Computed properties of NbMo2PtSe8 (P2/m)

NbMo2PtSe8 was modelled from TaMo2PtSe8 (P2/m; itself made from PtSe2 by substitution) by replacing Ta by Nb.

Method
r2SCAN+rVV10: meta-GGA DFT (VASP), gave the structure
rev-vdW-DF2: plane-wave DFT (VASP), relaxed for itself

Computing times, on virtual CPUs of a shared Intel Xeon server
Method | k-points | One run
r2SCAN+rVV10 (VASP) | 6×10×3 | 4.9 min on 16 CPUs
rev-vdW-DF2 (VASP) | 6×10×3 | 3 min on 12 CPUs
One run is the wall time to compute the 12-atom cell from scratch, at fixed geometry with those k-points, plus any analysis of its bands, orbitals and charges, which differs between methods.

A machine-learned potential finds that this structure, once disturbed, distorts and gains at least 97 meV per atom. The density of states is a broadened average over interpolated bands, and can be 20% or more from the value at the Fermi level itself.

Structure
The crystal is monoclinic (P2/m). Its primitive cell in fractional coordinates:
a, b, c = 5.975, 3.492, 12.407 Å; α, β, γ = 90°, 89.37°, 90°
Se 0.1745 0.5 0.3697
Se 0.3314 0 0.1284
Se 0.1681 0.5 0.87
Se 0.3374 0 0.6263
Se 0.6626 0 0.3737
Se 0.8319 0.5 0.13
Se 0.6686 0 0.8716
Se 0.8255 0.5 0.6303
Mo 0 0 0
Mo 0.5 0.5 0
Nb 0 0 0.5
Pt 0.5 0.5 0.5

Properties
Property | Method and value
Formation energy (eV/atom) | r2SCAN+rVV10 gives −0.498, rev-vdW-DF2 gives −0.428
Volume per atom (Å³) | r2SCAN+rVV10 gives 21.57, rev-vdW-DF2 gives 21.09
Density of states within 0.4 eV of E_F (states/eV per atom) | r2SCAN+rVV10 gives 0.60, rev-vdW-DF2 gives 0.65

It has no band gap in r2SCAN+rVV10, and the states at the Fermi level are mainly Mo d, Se p and Nb d.